Relaxed structures: Hf2Zr2TiN5

One point defect at a time was put into Hf2Zr2TiN5: N vacancy (next to 2 Hf, 1 Ti and 3 Zr); Hf vacancy. The perfect cell has 30 atoms. Its lattice was held, and the atoms relaxed.

Hf2Zr2TiN5 (C2/m), relaxed in r2SCAN (VASP):
{"group": "C2/m", "cell": {"a": 10.556, "b": 3.186, "c": 7.8, "beta": 119.65}, "sites": [["Hf", "4i", 0.202, 0, 0.3024], ["N", "2a", 0, 0, 0], ["N", "4i", 0.1025, 0.5, 0.4046], ["N", "4i", 0.2004, 0, 0.7891], ["Ti", "2c", 0, 0, 0.5], ["Zr", "4i", 0.1004, 0.5, 0.8939]]}

Hf2Zr2TiN5 (C2/m), relaxed in PBEsol (VASP):
{"group": "C2/m", "cell": {"a": 10.477, "b": 3.166, "c": 7.746, "beta": 119.57}, "sites": [["Hf", "4i", 0.2012, 0, 0.3025], ["N", "2a", 0, 0, 0], ["N", "4i", 0.1006, 0.5, 0.405], ["N", "4i", 0.1993, 0, 0.7889], ["Ti", "2c", 0, 0, 0.5], ["Zr", "4i", 0.1002, 0.5, 0.8948]]}

A neutral N vacancy (next to 2 Hf, 1 Ti and 3 Zr) in Hf2Zr2TiN5 (C2/m), 30-atom cell, relaxed in r2SCAN (VASP):
29
Lattice="5.2778 -4.7794 -0.008 5.2778 4.7794 -0.008 -3.8487 0 6.7838" pbc="T T T"
N 5.282 1.593 -0.007
Zr 3.811 -3.186 0.709
Zr 3.839 -0.022 0.694
Zr 3.839 3.208 0.694
N 2.355 -1.594 1.431
N 7.633 0.001 1.423
Hf 6.24 1.593 2.029
Hf 6.201 -1.56 2.052
Hf 0.923 -0.033 2.06
N 4.8 -3.186 2.736
N 4.792 0.006 2.739
N 4.792 3.18 2.739
Ti 3.379 -4.744 3.375
Ti 3.379 -1.628 3.375
Ti 3.371 1.593 3.462
N 1.9 -3.186 4.025
N 1.921 0.009 4.021
N 1.921 3.178 4.021
Hf 0.475 -1.572 4.728
Hf 5.753 -0.021 4.72
Hf 0.46 1.593 4.737
N 4.338 -1.584 5.331
N -0.94 -0.009 5.339
N 4.372 1.593 5.349
Zr 2.881 -3.186 6.037
Zr 2.877 0.001 6.064
Zr 2.877 3.185 6.064
N 1.42 -1.598 6.768
N 6.698 0.005 6.76

A neutral N vacancy (next to 2 Hf, 1 Ti and 3 Zr) in Hf2Zr2TiN5 (C2/m), 30-atom cell, relaxed in PBEsol (VASP):
29
Lattice="5.2387 -4.7487 -0.0051 5.2387 4.7487 -0.0051 -3.8165 0 6.7408" pbc="T T T"
N 5.235 1.583 -0.001
Zr 3.782 -3.166 0.701
Zr 3.82 -0.033 0.681
Zr 3.82 3.198 0.681
N 2.345 -1.575 1.423
N 7.584 -0.008 1.417
Hf 6.146 -1.546 2.05
Hf 6.19 1.583 2.023
Hf 0.907 -0.037 2.055
N 4.749 -3.166 2.721
N 4.736 0.009 2.722
N 4.736 3.157 2.722
Ti 3.356 -4.724 3.359
Ti 3.356 -1.607 3.359
Ti 3.363 1.583 3.461
N 1.904 -3.166 3.999
N 1.929 0.012 3.991
N 1.929 3.154 3.991
Hf 0.478 -1.559 4.698
Hf 5.716 -0.024 4.693
Hf 0.469 1.583 4.704
N 4.301 -1.581 5.31
N -0.938 -0.002 5.315
N 4.334 1.583 5.318
Zr 2.852 -3.166 5.986
Zr 2.857 0.002 6.033
Zr 2.857 3.164 6.033
N 1.421 -4.742 6.733
N 1.421 -1.59 6.733

A neutral Hf vacancy in Hf2Zr2TiN5 (C2/m), 30-atom cell, relaxed in r2SCAN (VASP):
29
Lattice="5.2778 -4.7794 -0.008 5.2778 4.7794 -0.008 -3.8487 0 6.7838" pbc="T T T"
N 5.276 -1.587 -0.008
N 5.276 1.587 -0.008
N 0.006 0 0.141
Zr 3.791 0 0.614
Zr 3.824 -3.216 0.678
Zr 3.824 3.216 0.678
N 2.364 -1.589 1.406
N 7.633 0 1.407
N 2.364 1.589 1.406
Hf 6.238 -1.543 2.113
Hf 1.024 0 2.107
Hf 6.238 1.543 2.113
N 4.778 0 2.641
N 4.807 -3.187 2.717
N 4.807 3.187 2.717
Ti 3.452 -1.466 3.421
Ti 3.452 1.466 3.421
Ti 8.577 0 3.453
N 1.987 -3.104 3.988
N 1.987 3.104 3.988
N 1.907 0 4.056
Hf 0.442 -1.674 4.721
Hf 0.442 1.674 4.721
N -0.934 0 5.331
N 4.281 -1.666 5.4
N 4.281 1.666 5.4
Zr 2.776 -3.264 6.011
Zr 2.956 0 5.977
Zr 2.776 3.264 6.011

A neutral Hf vacancy in Hf2Zr2TiN5 (C2/m), 30-atom cell, relaxed in PBEsol (VASP):
29
Lattice="5.2387 -4.7487 -0.0051 5.2387 4.7487 -0.0051 -3.8165 0 6.7408" pbc="T T T"
N 5.241 -1.578 -0.003
N 5.241 1.578 -0.003
N 0.004 0 0.123
Zr 3.763 0 0.619
Zr 3.793 -3.19 0.67
Zr 3.793 3.19 0.67
N 2.35 -1.582 1.404
N 7.586 0 1.408
N 2.35 1.582 1.404
Hf 6.185 -1.538 2.097
Hf 1.002 0 2.091
Hf 6.185 1.538 2.097
N 4.73 0 2.649
N 4.752 -3.166 2.707
N 4.752 3.166 2.707
Ti 3.421 -1.477 3.395
Ti 8.526 0 3.423
Ti 3.421 1.477 3.395
N 1.983 -3.095 3.97
N 1.92 0 4.029
N 1.983 3.095 3.97
Hf 0.452 -1.655 4.696
Hf 0.452 1.655 4.696
N -0.937 0 5.292
N 4.254 -1.644 5.354
N 4.254 1.644 5.354
Zr 2.771 -3.233 5.988
Zr 2.93 0 5.962
Zr 2.771 3.233 5.988
